Relaxed structures: TiIrAs

In TiIrAs at 2 GPa, every As atom was replaced by P, Sb or Bi. Each began in the structure of TiIrAs, and the atoms and the lattice relaxed at 2 GPa within its symmetry.

TiIrAs (F-43m), at 2 GPa, relaxed in vdW-DF-cx (VASP):
{"group": "F-43m", "cell": {"a": 5.873}, "sites": [["As", "4b", 0, 0, 0.5], ["Ir", "4c", 0.25, 0.25, 0.25], ["Ti", "4a", 0, 0, 0]]}

TiIrAs (F-43m), at 2 GPa, relaxed in HISS (our DFT code):
{"group": "F-43m", "cell": {"a": 5.836}, "sites": [["As", "4b", 0, 0, 0.5], ["Ir", "4c", 0.25, 0.25, 0.25], ["Ti", "4a", 0, 0, 0]]}

TiIrAs (F-43m), at 2 GPa, relaxed in vdW-DF-C09 (SIESTA):
{"group": "F-43m", "cell": {"a": 5.881}, "sites": [["As", "4b", 0, 0, 0.5], ["Ir", "4c", 0.25, 0.25, 0.25], ["Ti", "4a", 0, 0, 0]]}

TiIrP (F-43m), at 2 GPa, relaxed in HSE06 (our DFT code):
{"group": "F-43m", "cell": {"a": 5.729}, "sites": [["Ir", "4c", 0.25, 0.25, 0.25], ["P", "4b", 0, 0, 0.5], ["Ti", "4a", 0, 0, 0]]}

TiIrP (F-43m), at 2 GPa, relaxed in PBEsol (our DFT code):
{"group": "F-43m", "cell": {"a": 5.723}, "sites": [["Ir", "4c", 0.25, 0.25, 0.25], ["P", "4b", 0, 0, 0.5], ["Ti", "4a", 0, 0, 0]]}

TiIrP (F-43m), at 2 GPa, relaxed in r2SCAN (our DFT code):
{"group": "F-43m", "cell": {"a": 5.751}, "sites": [["Ir", "4c", 0.25, 0.25, 0.25], ["P", "4b", 0, 0, 0.5], ["Ti", "4a", 0, 0, 0]]}

TiIrP (F-43m), at 2 GPa, relaxed in vdW-DF-cx (VASP):
{"group": "F-43m", "cell": {"a": 5.741}, "sites": [["Ir", "4c", 0.25, 0.25, 0.25], ["P", "4b", 0, 0, 0.5], ["Ti", "4a", 0, 0, 0]]}

TiIrP (F-43m), at 2 GPa, relaxed in HISS (our DFT code):
{"group": "F-43m", "cell": {"a": 5.709}, "sites": [["Ir", "4c", 0.25, 0.25, 0.25], ["P", "4b", 0, 0, 0.5], ["Ti", "4a", 0, 0, 0]]}

TiIrSb (F-43m), at 2 GPa, relaxed in HSE06 (our DFT code):
{"group": "F-43m", "cell": {"a": 6.088}, "sites": [["Ir", "4c", 0.25, 0.25, 0.25], ["Sb", "4b", 0, 0, 0.5], ["Ti", "4a", 0, 0, 0]]}

TiIrSb (F-43m), at 2 GPa, relaxed in PBEsol (our DFT code):
{"group": "F-43m", "cell": {"a": 6.082}, "sites": [["Ir", "4c", 0.25, 0.25, 0.25], ["Sb", "4b", 0, 0, 0.5], ["Ti", "4a", 0, 0, 0]]}

TiIrSb (F-43m), at 2 GPa, relaxed in r2SCAN (our DFT code):
{"group": "F-43m", "cell": {"a": 6.114}, "sites": [["Ir", "4c", 0.25, 0.25, 0.25], ["Sb", "4b", 0, 0, 0.5], ["Ti", "4a", 0, 0, 0]]}

TiIrSb (F-43m), at 2 GPa, relaxed in vdW-DF-cx (VASP):
{"group": "F-43m", "cell": {"a": 6.099}, "sites": [["Ir", "4c", 0.25, 0.25, 0.25], ["Sb", "4b", 0, 0, 0.5], ["Ti", "4a", 0, 0, 0]]}

TiIrSb (F-43m), at 2 GPa, relaxed in HISS (our DFT code):
{"group": "F-43m", "cell": {"a": 6.067}, "sites": [["Ir", "4c", 0.25, 0.25, 0.25], ["Sb", "4b", 0, 0, 0.5], ["Ti", "4a", 0, 0, 0]]}

TiIrBi (F-43m), at 2 GPa, relaxed in HSE06 (our DFT code):
{"group": "F-43m", "cell": {"a": 6.209}, "sites": [["Bi", "4b", 0, 0, 0.5], ["Ir", "4c", 0.25, 0.25, 0.25], ["Ti", "4a", 0, 0, 0]]}

TiIrBi (F-43m), at 2 GPa, relaxed in PBEsol (our DFT code):
{"group": "F-43m", "cell": {"a": 6.208}, "sites": [["Bi", "4b", 0, 0, 0.5], ["Ir", "4c", 0.25, 0.25, 0.25], ["Ti", "4a", 0, 0, 0]]}

TiIrBi (F-43m), at 2 GPa, relaxed in r2SCAN (our DFT code):
{"group": "F-43m", "cell": {"a": 6.24}, "sites": [["Bi", "4b", 0, 0, 0.5], ["Ir", "4c", 0.25, 0.25, 0.25], ["Ti", "4a", 0, 0, 0]]}

TiIrBi (F-43m), at 2 GPa, relaxed in vdW-DF-cx (VASP):
{"group": "F-43m", "cell": {"a": 6.224}, "sites": [["Bi", "4b", 0, 0, 0.5], ["Ir", "4c", 0.25, 0.25, 0.25], ["Ti", "4a", 0, 0, 0]]}

TiIrBi (F-43m), at 2 GPa, relaxed in HISS (our DFT code):
{"group": "F-43m", "cell": {"a": 6.187}, "sites": [["Bi", "4b", 0, 0, 0.5], ["Ir", "4c", 0.25, 0.25, 0.25], ["Ti", "4a", 0, 0, 0]]}

TiIrBi (F-43m), at 2 GPa, relaxed in vdW-DF-C09 (SIESTA):
{"group": "F-43m", "cell": {"a": 6.236}, "sites": [["Bi", "4b", 0, 0, 0.5], ["Ir", "4c", 0.25, 0.25, 0.25], ["Ti", "4a", 0, 0, 0]]}
